CsVTe3 (C2221)

This crystal was derived from CsVSe3 (C2221) by replacing Se by Te.

r2SCAN: meta-GGA DFT (our DFT code), gave the structure
HSE06: hybrid DFT (our DFT code), relaxed for itself
PBEsol: plane-wave DFT (our DFT code), relaxed for itself
PET-OMat-S: machine-learned potential, relaxed for itself

Computing times, on virtual CPUs of a shared AMD EPYC server
Method | k-points | One run
r2SCAN (our DFT code) | 5×5×6 | 3 min on 1 CPU
PBEsol (our DFT code) | 5×5×6 | 1.7 min on 1 CPU
r2SCAN+SOC (our DFT code) | 5×5×6 | 6.7 min on 8 CPUs
M06-SX (VASP) | 3×3×3 | not given
HSE06 (our DFT code) | 5×5×6 | 1.8 min on 8 CPUs
PET-OMat-S | n/a | under 1 s on 1 CPU
PBEsol+DMFT (w2dynamics) | 6×6×6 | not given
One run is the wall time to compute the 10-atom cell from scratch, at fixed geometry with those k-points, plus any analysis of its bands, orbitals and charges, which differs between methods. DMFT's k-points and times are for primitive cells, which can have fewer atoms, and one run covers its bands and all the iterations of its loop.

HSE06 tends to make a metal's bands too wide and its moments too large, so a GGA is often nearer to measurement. The density of states is a broadened average over interpolated bands, and can be 20% or more from the value at the Fermi level itself.

Property | r2SCAN | HSE06 | PBEsol | PET-OMat-S
Formation energy (eV/atom) | −0.691 | −0.637 | −0.566 | −0.572
Volume per atom (Å³) | 35.27 | 35.39 | 32.38 | 37.15
Bulk modulus (GPa) | n/a | n/a | 19 | 13
Density of states at E_F (states/eV per atom) | 0.27 | 0.18 | 0.29 | n/a
Shear modulus (GPa) | n/a | n/a | 10 | 8
Debye temperature from elasticity (K) | n/a | n/a | 139 | 123
Highest phonon at Γ (cm⁻¹) | 302 | 316 | 310 | 288

It has no band gap in r2SCAN, and the states at the Fermi level are mainly Te p and V d. It has none in HSE06 either. MN12-L in the program VASP has no result, as it failed a test of convergence. Dynamical mean-field theory (PBEsol+DMFT in w2dynamics; U = 4.9 eV and J = 0.64 eV on V d; a static U of 2 eV on Te p) describes the paramagnet at 600 K. Such results depend on U and J, and some true Mott insulators stay metals. The paramagnet is a Fermi liquid. It has a mass enhancement of 1.2 and no large unscreened d moment.

At 0 K, r2SCAN finds no imaginary vibration at the zone centre, though PET-OMat-S finds a vibration that is very soft or unstable.

data_CsVTe3
_symmetry_space_group_name_H-M 'C2221'
_symmetry_Int_Tables_number 20
_cell_length_a 8.085
_cell_length_b 14.257
_cell_length_c 6.121
_cell_angle_alpha 90
_cell_angle_beta 90
_cell_angle_gamma 90
loop_
_atom_site_label
_atom_site_fract_x
_atom_site_fract_y
_atom_site_fract_z
V1 0.4493 0 0
Te1 0 0.3487 0.25
Te2 0.2616 0.0729 0.2827
Cs1 0 0.1771 0.75